Relaxed structures: YScIrZn

The outermost plane of Sc on both faces of a (110) film of YScIrZn was replaced by Zr, Lu or Hf. The film has 16 atoms in its cell. They relaxed, at the in-plane lattice that an earlier step gave it.

A (110) film of YScIrZn, about 10 Å thick, relaxed in PBEsol:
16
Lattice="6.6879 0 0 0 4.7291 0 0 0 20.0938" pbc="T T F"
Y 3.425 2.365 6.19
Sc 0.005 2.365 6.533
Zn 1.517 0 6.565
Ir 5.124 0 6.855
Ir 1.778 2.365 8.532
Zn 4.928 2.365 8.579
Sc 3.292 0 8.739
Y 6.681 0 9.055
Y 3.337 2.365 11.039
Sc 6.636 2.365 11.355
Zn 1.584 0 11.515
Ir 5.122 0 11.562
Ir 1.78 2.365 13.238
Zn 4.861 2.365 13.529
Sc 3.349 0 13.561
Y 0.081 0 13.904

A (110) film of YScIrZn, about 10 Å thick, relaxed in r2SCAN:
16
Lattice="6.6879 0 0 0 4.7291 0 0 0 20.0938" pbc="T T F"
Y 3.427 2.365 6.1
Zn 1.51 0 6.486
Sc 0.012 2.365 6.475
Ir 5.139 0 6.805
Ir 1.789 2.365 8.501
Zn 4.909 2.365 8.525
Sc 3.283 0 8.694
Y 6.682 0 9.046
Y 3.338 2.365 11.047
Sc 6.627 2.365 11.4
Zn 1.565 0 11.569
Ir 5.133 0 11.593
Ir 1.795 2.365 13.289
Sc 3.356 0 13.619
Zn 4.854 2.365 13.608
Y 0.083 0 13.994

A (110) film of YScIrZn, about 10 Å thick, with Zr for the outermost Sc, relaxed in PBEsol:
16
Lattice="6.6879 0 0 0 4.7291 0 0 0 20.7143" pbc="T T F"
Y 3.433 2.365 6.383
Zn 1.507 0 6.78
Zr 6.684 2.365 6.832
Ir 5.189 0 7.114
Ir 1.819 2.365 8.712
Zn 4.844 2.365 8.834
Sc 3.274 0 8.989
Y 0.002 0 9.361
Y 3.346 2.365 11.353
Sc 6.618 2.365 11.725
Zn 1.5 0 11.881
Ir 5.163 0 12.002
Ir 1.845 2.365 13.6
Zr 3.34 0 13.883
Zn 4.851 2.365 13.934
Y 0.089 0 14.331

A (110) film of YScIrZn, about 10 Å thick, with Zr for the outermost Sc, relaxed in r2SCAN:
16
Lattice="6.6879 0 0 0 4.7291 0 0 0 20.7143" pbc="T T F"
Y 3.435 2.365 6.291
Zn 1.513 0 6.7
Zr 0.001 2.365 6.766
Ir 5.19 0 7.062
Ir 1.827 2.365 8.67
Zn 4.821 2.365 8.776
Sc 3.27 0 8.946
Y 0.007 0 9.345
Y 3.351 2.365 11.369
Sc 6.614 2.365 11.768
Zn 1.477 0 11.938
Ir 5.171 0 12.044
Ir 1.846 2.365 13.653
Zr 3.345 0 13.948
Zn 4.857 2.365 14.015
Y 0.091 0 14.424

A (110) film of YScIrZn, about 10 Å thick, with Lu for the outermost Sc, relaxed in PBEsol:
16
Lattice="6.6879 0 0 0 4.7291 0 0 0 20.7143" pbc="T T F"
Y 3.397 2.365 6.52
Lu 6.68 2.365 6.739
Zn 1.671 0 6.893
Ir 5.018 0 7.164
Ir 1.782 2.365 8.914
Zn 4.9 2.365 8.925
Sc 3.305 0 9.141
Y 6.687 0 9.305
Y 3.343 2.365 11.409
Sc 6.649 2.365 11.573
Zn 1.556 0 11.789
Ir 5.126 0 11.8
Ir 1.674 2.365 13.551
Zn 5.015 2.365 13.821
Lu 3.336 0 13.975
Y 0.053 0 14.195

A (110) film of YScIrZn, about 10 Å thick, with Lu for the outermost Sc, relaxed in r2SCAN:
16
Lattice="6.6879 0 0 0 4.7291 0 0 0 20.7143" pbc="T T F"
Y 3.398 2.365 6.43
Lu 0 2.365 6.677
Zn 1.658 0 6.817
Ir 5.034 0 7.114
Ir 1.79 2.365 8.881
Zn 4.887 2.365 8.872
Sc 3.295 0 9.098
Y 0.001 0 9.299
Y 3.345 2.365 11.415
Sc 6.639 2.365 11.617
Zn 1.543 0 11.842
Ir 5.134 0 11.834
Ir 1.691 2.365 13.6
Zn 5.002 2.365 13.897
Lu 3.344 0 14.038
Y 0.054 0 14.284

A (110) film of YScIrZn, about 10 Å thick, with Hf for the outermost Sc, relaxed in PBEsol:
16
Lattice="6.6879 0 0 0 4.7291 0 0 0 20.7143" pbc="T T F"
Y 3.437 2.365 6.379
Zn 1.476 0 6.762
Hf 6.681 2.365 6.876
Ir 5.224 0 7.098
Ir 1.829 2.365 8.718
Zn 4.838 2.365 8.843
Sc 3.271 0 8.967
Y 6.683 0 9.366
Y 3.339 2.365 11.348
Sc 6.615 2.365 11.747
Zn 1.494 0 11.872
Ir 5.173 0 11.996
Ir 1.88 2.365 13.616
Hf 3.337 0 13.838
Zn 4.82 2.365 13.952
Y 0.093 0 14.335

A (110) film of YScIrZn, about 10 Å thick, with Hf for the outermost Sc, relaxed in r2SCAN:
16
Lattice="6.6879 0 0 0 4.7291 0 0 0 20.7143" pbc="T T F"
Y 3.441 2.365 6.286
Zn 1.472 0 6.674
Hf 0.001 2.365 6.82
Ir 5.232 0 7.043
Ir 1.836 2.365 8.682
Zn 4.818 2.365 8.786
Sc 3.265 0 8.917
Y 6.686 0 9.353
Y 3.342 2.365 11.361
Sc 6.609 2.365 11.797
Zn 1.474 0 11.928
Ir 5.18 0 12.033
Ir 1.888 2.365 13.671
Hf 3.345 0 13.894
Zn 4.816 2.365 14.04
Y 0.097 0 14.428
